Relaxed structures: HfSeTe

Biaxial strain was applied to HfSeTe in the (0001) plane. Positive strain is tensile. The atoms and the rest of the lattice relaxed, so that the only stress is the imposed one.

HfSeTe (P-6m2), -0.5% biaxial strain in the (0001) plane, relaxed in rev-vdW-DF2 (VASP):
{"group": "P-6m2", "cell": {"a": 3.724, "c": 13.547}, "sites": [["Hf", "1b", 0, 0, 0.5], ["Hf", "1e", "2/3", "1/3", 0], ["Se", "2g", 0, 0, 0.1226], ["Te", "2i", "2/3", "1/3", 0.3592]]}

HfSeTe (P-6m2), -1% biaxial strain in the (0001) plane, relaxed in rev-vdW-DF2 (VASP):
{"group": "P-6m2", "cell": {"a": 3.705, "c": 13.601}, "sites": [["Hf", "1b", 0, 0, 0.5], ["Hf", "1e", "2/3", "1/3", 0], ["Se", "2g", 0, 0, 0.1224], ["Te", "2i", "2/3", "1/3", 0.359]]}

HfSeTe (P-6m2), -1.5% biaxial strain in the (0001) plane, relaxed in rev-vdW-DF2 (VASP):
{"group": "P-6m2", "cell": {"a": 3.686, "c": 13.647}, "sites": [["Hf", "1b", 0, 0, 0.5], ["Hf", "1e", "2/3", "1/3", 0], ["Se", "2g", 0, 0, 0.1224], ["Te", "2i", "2/3", "1/3", 0.3588]]}

HfSeTe (P-6m2), -1.5% biaxial strain in the (0001) plane, other dimensions held, relaxed in rev-vdW-DF2 (VASP):
{"group": "P-6m2", "cell": {"a": 3.686, "c": 13.504}, "sites": [["Hf", "1b", 0, 0, 0.5], ["Hf", "1e", "2/3", "1/3", 0], ["Se", "2g", 0, 0, 0.1235], ["Te", "2i", "2/3", "1/3", 0.3576]]}
